Crystal record: Sr2HfTiO6 (I4/m)

This crystal was built from Sr2ZrTiO6 (I4/m; itself made from SrTiO3 by substitution) by replacing Zr by Hf.

How was it computed?
Structure relaxed by PBEsol in a DFT program. Also run on that structure: the hybrid HSEsol. Relaxed separately: the machine-learned potential MACE-MPA-0+D3(BJ) and r2SCAN.

Computing times, on virtual CPUs of a shared Intel Xeon (Granite Rapids) server
Method | k-points | One run
PBEsol | 6×6×6 | 21 s on 1 CPU
r2SCAN | 6×6×6 | 31 s on 1 CPU
HSEsol | 4×4×4 | 4.3 min on 1 CPU
MACE-MPA-0+D3(BJ) | n/a | under 1 s on 1 CPU
One run is the wall time to compute the 10-atom cell from scratch, at fixed geometry with those k-points, plus any analysis of its bands, orbitals and charges, which differs between methods.

What does the calculation predict?
Property | PBEsol | HSEsol | MACE-MPA-0+D3(BJ) | r2SCAN
Band gap (eV) | 2.78 | 4.32 | n/a | 3.18
Formation energy (eV/atom) | −3.329 | n/a | −3.508 | −3.543
Volume per atom (Å³) | 12.62 | n/a | 12.84 | 12.78
Highest TO phonon at Γ (cm⁻¹) | 817 | n/a | 815 | n/a

In PBEsol the gap is nearly direct; the valence edge is mainly O p; the conduction edge is mainly Ti d.

What is known of its stability?
At 0 K, PBEsol finds it unstable, with imaginary vibration at the zone centre (down to 28i cm⁻¹).

Where are the atoms?
The crystal is tetragonal, I4/m (No. 87), with a = 5.599 Å, c = 8.050 Å. Its sites are O 8h (0.288, 0.199, 0), 4e (0, 0, 0.244); Ti 2a (0, 0, 0); Sr 4d (0, 1/2, 1/4); Hf 2b (0, 0, 1/2).